Relaxed structures: Be2AlGaSi2N6

In Be2AlGaSi2N6, every N atom was replaced by P or As. Each began in the structure of Be2AlGaSi2N6, and the atoms and the lattice relaxed within its symmetry.

Be2AlGaSi2N6 (P1), relaxed in HSE06 (VASP):
12
Lattice="4.4418 -2.5635 0.0052 4.4414 2.563 0.0029 -2.9434 -0.0019 4.7871" pbc="T T T"
Si 2.975 0.43 0.072
Al 5.941 0.431 0.073
N 4.375 -0.469 0.554
N 7.485 -0.485 0.582
N 1.512 -0.343 0.694
Be 2.972 2.131 2.396
Si 1.511 -0.432 2.473
Ga 4.47 -0.427 2.464
N 2.871 0.494 3.001
N 6.057 0.492 2.997
N 0.027 0.299 3.082
Be 1.504 -2.135 4.787

Be2AlGaSi2N6 (P1), relaxed in PBEsol (VASP):
12
Lattice="4.4516 -2.5706 0.0037 4.4511 2.5698 0.0025 -2.9509 -0.0008 4.8037" pbc="T T T"
Si 2.981 0.434 0.073
Al 5.957 0.432 0.073
N 4.386 -0.477 0.553
N 7.507 -0.482 0.589
N 1.508 -0.342 0.694
Be 2.98 2.138 2.401
Si 1.512 -0.433 2.481
Ga 4.479 -0.427 2.468
N 2.88 0.5 3.009
N 6.071 0.488 3.009
N 0.019 0.302 3.091
Be 1.508 -2.143 4.803

Be2AlGaSi2N6 (P1), relaxed in r2SCAN (VASP):
12
Lattice="4.4535 -2.5696 0.0067 4.453 2.5689 0.0044 -2.9495 -0.0019 4.8034" pbc="T T T"
Si 2.984 0.432 0.071
Al 5.956 0.43 0.074
N 4.388 -0.467 0.559
N 7.501 -0.487 0.584
N 1.52 -0.348 0.696
Be 2.978 2.135 2.408
Si 1.518 -0.433 2.48
Ga 4.482 -0.425 2.475
N 2.877 0.495 3.016
N 6.075 0.496 3.011
N 0.031 0.299 3.093
Be 1.507 -2.139 4.807

Be2AlGaSi2P6 (P1), relaxed in PBEsol (VASP):
12
Lattice="5.5063 -3.1777 -0.0012 5.5074 3.1796 -0.0005 -3.6557 0.0001 6.0548" pbc="T T T"
Si 3.7 0.54 0.092
Al 7.374 0.501 0.068
P 5.46 -0.673 0.745
P 9.341 -0.53 0.821
P 1.777 -0.425 0.83
Be 3.682 2.665 2.99
Si 1.868 -0.535 3.12
Ga 5.538 -0.498 3.079
P 7.499 0.526 3.845
P 3.636 0.669 3.778
P -0.055 0.438 3.854
Be 1.853 -2.666 6.016

Be2AlGaSi2P6 (P1), relaxed in r2SCAN (VASP):
12
Lattice="5.5255 -3.1873 0.0013 5.5267 3.1894 0.0024 -3.6655 0.0004 6.0751" pbc="T T T"
Si 3.716 0.543 0.088
Al 7.397 0.503 0.067
P 5.48 -0.653 0.755
P 9.354 -0.539 0.822
P 1.801 -0.435 0.834
Be 3.693 2.667 3.01
Si 1.88 -0.539 3.126
Ga 5.56 -0.499 3.093
P 3.647 0.653 3.8
P -0.036 0.441 3.868
P 7.516 0.539 3.861
Be 1.859 -2.667 6.049

Be2AlGaSi2As6 (P1), relaxed in PBEsol (VASP):
12
Lattice="5.7425 -3.3159 -0.0046 5.7443 3.3189 -0.0059 -3.8175 -0.0021 6.3207" pbc="T T T"
Al 7.692 0.518 0.062
Si 3.859 0.565 0.09
As 5.708 -0.707 0.778
As 1.839 -0.454 0.851
As 9.742 -0.537 0.86
Be 3.831 2.776 3.113
Ga 5.778 -0.513 3.21
Si 1.948 -0.562 3.252
As 3.801 0.707 3.945
As -0.075 0.463 4.006
As 7.826 0.534 4.02
Be 1.92 -2.781 6.28

Be2AlGaSi2As6 (P1), relaxed in r2SCAN (VASP):
12
Lattice="5.7568 -3.3226 -0.0011 5.7585 3.3254 -0.0015 -3.8226 -0.0012 6.3337" pbc="T T T"
Al 7.709 0.521 0.063
Si 3.872 0.568 0.087
As 5.723 -0.686 0.788
As 1.861 -0.462 0.854
As 9.747 -0.545 0.862
Be 3.839 2.775 3.13
Ga 5.795 -0.515 3.222
Si 1.959 -0.565 3.255
As -0.055 0.465 4.017
As 7.836 0.545 4.033
As 3.81 0.689 3.963
Be 1.926 -2.778 6.307
